Relaxed structures: LaSc5Zn4

Films of LaSc5Zn4 with (101) faces were cut to different thicknesses. Each has the bulk's composition, and bare surfaces. Indices refer to the conventional cell of the ordered crystal (P4/mmm). The in-plane lattice was held at the bulk's, and all atoms relaxed.

The (101) surface of LaSc5Zn4 (P4/mmm), 6.5 Å film, relaxed in r2SCAN:
20
Lattice="18.9265 0 0 0 3.3494 0 0 0 18.9456" pbc="T T F"
Sc 2.141 1.675 6.64
Zn 11.247 0 6.736
Sc 5.597 1.675 7.122
Zn 14.018 0 7.332
La 18.172 0 7.729
Sc 9.04 1.675 7.933
Zn 3.647 0 8.232
Sc 12.185 1.675 8.681
Zn 6.945 0 8.905
Sc 15.393 1.675 9.25
Sc 1.705 1.675 9.696
Zn 10.153 0 10.04
Sc 4.913 1.675 10.264
Zn 13.451 0 10.714
Sc 8.058 1.675 11.013
La 17.853 0 11.216
Zn 3.079 0 11.614
Sc 11.501 1.675 11.824
Zn 5.851 0 12.21
Sc 14.956 1.675 12.305

The (101) surface of LaSc5Zn4 (P4/mmm), 6.5 Å film, relaxed in PBEsol:
20
Lattice="18.5144 0 0 0 3.3227 0 0 0 18.9456" pbc="T T F"
Sc 2.069 1.661 6.614
Zn 11.05 0 6.767
Sc 5.472 1.661 7.123
Zn 13.829 0 7.382
La 17.736 0 7.727
Sc 8.862 1.661 7.945
Zn 3.532 0 8.215
Sc 11.975 1.661 8.717
Zn 6.785 0 8.922
Sc 15.143 1.661 9.317
Sc 1.582 1.661 9.629
Zn 9.94 0 10.023
Sc 4.75 1.661 10.228
Zn 13.194 0 10.731
Sc 7.864 1.661 11.001
La 17.504 0 11.219
Zn 2.897 0 11.564
Sc 11.253 1.661 11.823
Zn 5.676 0 12.178
Sc 14.657 1.661 12.332

The (101) surface of LaSc5Zn4 (P4/mmm), 9.8 Å film, relaxed in r2SCAN:
30
Lattice="18.9265 0 0 0 3.3494 0 0 0 22.2143" pbc="T T F"
Zn 11.113 0 6.635
Sc 2.208 1.675 6.749
Zn 14.008 0 7.203
Sc 5.553 1.675 7.342
La 18.146 0 7.543
Sc 8.967 1.675 7.83
Zn 3.609 0 8.501
Sc 12.171 1.675 8.538
Zn 7 0 9.058
Sc 15.357 1.675 9.111
Zn 10.166 0 9.807
Sc 1.623 1.675 9.805
Sc 5 1.675 10.432
Zn 13.53 0 10.53
La 17.707 0 11.107
Sc 8.244 1.675 11.107
Zn 2.959 0 11.684
Sc 11.488 1.675 11.783
Zn 6.322 0 12.408
Sc 14.865 1.675 12.409
Sc 1.131 1.675 13.104
Zn 9.488 0 13.157
Zn 12.879 0 13.713
Sc 4.317 1.675 13.676
Sc 7.521 1.675 14.384
La 17.269 0 14.671
Sc 10.935 1.675 14.873
Zn 2.481 0 15.012
Sc 14.28 1.675 15.466
Zn 5.375 0 15.579

The (101) surface of LaSc5Zn4 (P4/mmm), 9.8 Å film, relaxed in PBEsol:
30
Lattice="18.5144 0 0 0 3.3227 0 0 0 22.2143" pbc="T T F"
Zn 10.936 0 6.69
Sc 2.145 1.661 6.767
Zn 13.802 0 7.245
Sc 5.417 1.661 7.371
La 17.742 0 7.587
Sc 8.798 1.661 7.85
Zn 3.48 0 8.561
Sc 11.977 1.661 8.601
Zn 6.853 0 9.089
Sc 15.104 1.661 9.16
Zn 9.961 0 9.817
Sc 1.472 1.661 9.772
Sc 4.871 1.661 10.43
Zn 13.294 0 10.595
La 17.322 0 11.107
Sc 8.065 1.661 11.107
Zn 2.835 0 11.619
Sc 11.258 1.661 11.785
Zn 6.168 0 12.397
Sc 14.658 1.661 12.443
Zn 9.276 0 13.126
Sc 1.026 1.661 13.055
Sc 4.152 1.661 13.613
Zn 12.649 0 13.653
Sc 7.331 1.661 14.365
La 16.902 0 14.627
Sc 10.712 1.661 14.843
Zn 2.327 0 14.97
Sc 13.984 1.661 15.447
Zn 5.194 0 15.524

The (101) surface of LaSc5Zn4 (P4/mmm), 13.1 Å film, relaxed in r2SCAN:
40
Lattice="18.9265 0 0 0 3.3494 0 0 0 25.483" pbc="T T F"
Zn 11.063 0 6.618
Sc 2.226 1.675 6.762
Zn 13.954 0 7.12
Sc 5.542 1.675 7.336
La 18.176 0 7.5
Sc 8.953 1.675 7.874
Zn 3.629 0 8.523
Sc 12.156 1.675 8.511
Sc 15.326 1.675 9.009
Zn 6.942 0 9.072
Zn 10.192 0 9.847
Sc 1.646 1.675 9.822
Zn 13.521 0 10.466
Sc 4.978 1.675 10.494
La 17.657 0 11.067
Sc 8.227 1.675 11.094
Zn 2.961 0 11.763
Sc 11.538 1.675 11.788
Zn 6.315 0 12.449
Sc 14.8 1.675 12.353
Zn 9.564 0 13.034
Sc 1.079 1.675 13.13
Zn 12.918 0 13.72
Sc 4.341 1.675 13.695
La 17.148 0 14.416
Sc 7.651 1.675 14.389
Zn 2.358 0 15.017
Sc 10.901 1.675 14.989
Zn 5.687 0 15.636
Sc 14.233 1.675 15.662
Zn 8.937 0 16.411
Sc 0.552 1.675 16.474
Zn 12.25 0 16.96
Sc 3.723 1.675 16.973
Sc 6.926 1.675 17.609
La 16.629 0 17.983
Sc 10.337 1.675 18.147
Zn 1.925 0 18.363
Sc 13.652 1.675 18.721
Zn 4.816 0 18.866

The (101) surface of LaSc5Zn4 (P4/mmm), 13.1 Å film, relaxed in PBEsol:
40
Lattice="18.5144 0 0 0 3.3227 0 0 0 25.483" pbc="T T F"
Zn 10.883 0 6.669
Sc 2.169 1.661 6.799
Zn 13.772 0 7.177
Sc 5.415 1.661 7.384
La 17.774 0 7.537
Sc 8.793 1.661 7.917
Zn 3.51 0 8.585
Sc 11.965 1.661 8.563
Zn 6.805 0 9.114
Sc 15.091 1.661 9.072
Sc 1.511 1.661 9.812
Zn 10.01 0 9.881
Zn 13.285 0 10.509
Sc 4.856 1.661 10.506
La 17.268 0 11.097
Sc 8.064 1.661 11.11
Zn 2.847 0 11.738
Sc 11.337 1.661 11.815
Sc 14.557 1.661 12.381
Zn 6.161 0 12.45
Zn 9.372 0 13.033
Sc 0.976 1.661 13.102
Zn 12.686 0 13.745
Sc 4.196 1.661 13.668
La 16.779 0 14.386
Sc 7.469 1.661 14.373
Zn 2.248 0 14.974
Sc 10.677 1.661 14.977
Zn 5.523 0 15.602
Sc 14.022 1.661 15.671
Zn 8.728 0 16.369
Sc 0.442 1.661 16.411
Zn 12.023 0 16.898
Sc 3.568 1.661 16.92
Sc 6.74 1.661 17.566
La 16.273 0 17.946
Sc 10.118 1.661 18.099
Zn 1.761 0 18.307
Sc 13.364 1.661 18.684
Zn 4.65 0 18.814
